Tetragonal Cu3AuCl4 from first principles

Cu3AuCl4 was derived from Ag3AuCl4 (I4/mmm; itself made from AgCl by substitution) by replacing Ag by Cu.

We optimised the atoms and lattice with plane-wave PBE in VASP, keeping the symmetry. For comparison we relaxed it with the machine-learned potential PET-OMat-S.

Computing times, on virtual CPUs of a shared server
Method | k-points | One run
PBE (VASP) | 9×9×9 | 5.1 min on 2 CPUs
PET-OMat-S | n/a | under 1 s on 1 CPU
One run is the wall time to compute the 8-atom cell from scratch, at fixed geometry with those k-points, plus any analysis of its bands, orbitals and charges, which differs between methods.

A machine-learned potential finds that this structure, once disturbed, distorts and gains at least 227 meV per atom. The density of states is a broadened average over interpolated bands, and can be 20% or more from the value at the Fermi level itself. The orbitals' densities at the program's own Fermi level add up to more than the PBE density of states. Two such values in three are over 10% too low, and some by half.

The crystal is tetragonal (I4/mmm). Its primitive cell in POSCAR format:
Cu3AuCl4
1.0
-2.5884 2.5884 5.5689
2.5884 -2.5884 5.5689
2.5884 2.5884 -5.5689
Cl Cu Au
4 3 1
Direct
0.7185 0.7185 0
0.5 0 0.5
0.2815 0.2815 0
0 0.5 0.5
0.75 0.25 0.5
0.5 0.5 0
0.25 0.75 0.5
0 0 0

Formation energy (eV/atom): PBE gives −0.112, PET-OMat-S gives −0.239
Volume per atom (Å³): PBE gives 18.66, PET-OMat-S gives 18.31
Density of states at E_F (states/eV per atom): PBE gives 0.22

It has no band gap in PBE, and the states at the Fermi level are mainly Cu d.

At 0 K, PET-OMat-S finds it unstable, with imaginary vibration at the zone centre (down to 72i cm⁻¹).